Relaxed structures: CoSi2

A uniaxial stress strained CoSi2 along [111]. Positive strain is tensile. The atoms and the rest of the lattice relaxed, so that the only stress is the imposed one.

CoSi2 (Fm-3m), -1.2% uniaxial strain along [111], relaxed in PBEsol (VASP):
{"group": "R-3m", "cell": {"a": 3.769, "c": 9.091}, "sites": [["Co", "3a", 0, 0, 0], ["Si", "6c", 0, 0, 0.2515]]}

CoSi2 (Fm-3m), -1.2% uniaxial strain along [111], relaxed in LDA (CP2K):
{"group": "R-3m", "cell": {"a": 3.741, "c": 9.024}, "sites": [["Co", "3a", 0, 0, 0], ["Si", "6c", 0, 0, 0.2515]]}

CoSi2 (Fm-3m), +1.2% uniaxial strain along [111], relaxed in PBEsol (VASP):
{"group": "R-3m", "cell": {"a": 3.744, "c": 9.312}, "sites": [["Co", "3a", 0, 0, 0], ["Si", "6c", 0, 0, 0.2486]]}

CoSi2 (Fm-3m), +1.2% uniaxial strain along [111], relaxed in LDA (CP2K):
{"group": "R-3m", "cell": {"a": 3.716, "c": 9.243}, "sites": [["Co", "3a", 0, 0, 0], ["Si", "6c", 0, 0, 0.2486]]}

CoSi2 (Fm-3m), +2.4% uniaxial strain along [111], relaxed in PBEsol (VASP):
{"group": "R-3m", "cell": {"a": 3.732, "c": 9.423}, "sites": [["Co", "3a", 0, 0, 0], ["Si", "6c", 0, 0, 0.2472]]}

CoSi2 (Fm-3m), +2.4% uniaxial strain along [111], relaxed in PBE (GPAW):
{"group": "R-3m", "cell": {"a": 3.773, "c": 9.528}, "sites": [["Co", "3a", 0, 0, 0], ["Si", "6c", 0, 0, 0.247]]}

CoSi2 (Fm-3m), +2.4% uniaxial strain along [111], relaxed in r2SCAN (GPAW):
{"group": "R-3m", "cell": {"a": 3.744, "c": 9.455}, "sites": [["Co", "3a", 0, 0, 0], ["Si", "6c", 0, 0, 0.247]]}

CoSi2 (Fm-3m), +2.4% uniaxial strain along [111], relaxed in LDA (CP2K):
{"group": "R-3m", "cell": {"a": 3.704, "c": 9.353}, "sites": [["Co", "3a", 0, 0, 0], ["Si", "6c", 0, 0, 0.2471]]}

CoSi2 (Fm-3m), +2.4% uniaxial strain along [111], other dimensions held, relaxed in PBEsol (VASP):
{"group": "R-3m", "cell": {"a": 3.757, "c": 9.423}, "sites": [["Co", "3a", 0, 0, 0], ["Si", "6c", 0, 0, 0.2478]]}

CoSi2 (Fm-3m), +2.4% uniaxial strain along [111], other dimensions held, relaxed in LDA (CP2K):
{"group": "R-3m", "cell": {"a": 3.729, "c": 9.353}, "sites": [["Co", "3a", 0, 0, 0], ["Si", "6c", 0, 0, 0.2478]]}
